Relaxed structures: Ca2LaIn9

In Ca2LaIn9, every La atom was replaced by Sc, Ce or Gd. Each began in the structure of Ca2LaIn9, and the atoms and the lattice relaxed within its symmetry.

Ca2LaIn9 (I4/mmm), relaxed in PBEsol (VASP):
{"group": "I4/mmm", "cell": {"a": 6.612, "c": 27.769}, "sites": [["Ca", "2a", 0, 0, 0], ["Ca", "2b", 0, 0, 0.5], ["Ca", "4e", 0, 0, 0.1665], ["In", "4c", 0, 0.5, 0], ["In", "8f", 0.25, 0.25, 0.25], ["In", "8g", 0, 0.5, 0.167], ["In", "16m", 0.2472, 0.2472, 0.082], ["La", "4e", 0, 0, 0.3344]]}

Ca2LaIn9 (I4/mmm), relaxed in r2SCAN (our DFT code):
{"group": "I4/mmm", "cell": {"a": 6.688, "c": 28.103}, "sites": [["Ca", "2a", 0, 0, 0], ["Ca", "2b", 0, 0, 0.5], ["Ca", "4e", 0, 0, 0.1664], ["In", "4c", 0, 0.5, 0], ["In", "8f", 0.25, 0.25, 0.25], ["In", "8g", 0, 0.5, 0.167], ["In", "16m", 0.2467, 0.2467, 0.0818], ["La", "4e", 0, 0, 0.3345]]}

Ca2ScIn9 (I4/mmm), relaxed in r2SCAN (our DFT code):
{"group": "I4/mmm", "cell": {"a": 6.539, "c": 27.517}, "sites": [["Ca", "2a", 0, 0, 0], ["Ca", "2b", 0, 0, 0.5], ["Ca", "4e", 0, 0, 0.1673], ["In", "4c", 0, 0.5, 0], ["In", "8f", 0.25, 0.25, 0.25], ["In", "8g", 0, 0.5, 0.1674], ["In", "16m", 0.2461, 0.2461, 0.4143], ["Sc", "4e", 0, 0, 0.3298]]}

Ca2GdIn9 (I4/mmm), spin-polarized, relaxed in r2SCAN (our DFT code):
{"group": "I4/mmm", "cell": {"a": 6.606, "c": 27.85}, "sites": [["Ca", "2a", 0, 0, 0], ["Ca", "2b", 0, 0, 0.5], ["Ca", "4e", 0, 0, 0.1669], ["Gd", "4e", 0, 0, 0.3323], ["In", "4c", 0, 0.5, 0], ["In", "8f", 0.25, 0.25, 0.25], ["In", "8g", 0, 0.5, 0.1669], ["In", "16m", 0.25, 0.25, 0.0836]]}

Ca2ScIn9 (I4/mmm), held on the lattice of Ca2LaIn9, relaxed in PBEsol (VASP):
{"group": "I4/mmm", "cell": {"a": 6.611, "c": 27.768}, "sites": [["Ca", "2a", 0, 0, 0], ["Ca", "2b", 0, 0, 0.5], ["Ca", "4e", 0, 0, 0.1675], ["In", "4c", 0, 0.5, 0], ["In", "8f", 0.25, 0.25, 0.25], ["In", "8g", 0, 0.5, 0.1675], ["In", "16m", 0.2454, 0.2454, 0.4139], ["Sc", "4e", 0, 0, 0.329]]}

Ca2ScIn9 (I4/mmm), held on the lattice of Ca2LaIn9, relaxed in r2SCAN (our DFT code):
{"group": "I4/mmm", "cell": {"a": 6.687, "c": 28.104}, "sites": [["Ca", "2a", 0, 0, 0], ["Ca", "2b", 0, 0, 0.5], ["Ca", "4e", 0, 0, 0.1674], ["In", "4c", 0, 0.5, 0], ["In", "8f", 0.25, 0.25, 0.25], ["In", "8g", 0, 0.5, 0.1674], ["In", "16m", 0.2449, 0.2449, 0.4137], ["Sc", "4e", 0, 0, 0.3287]]}
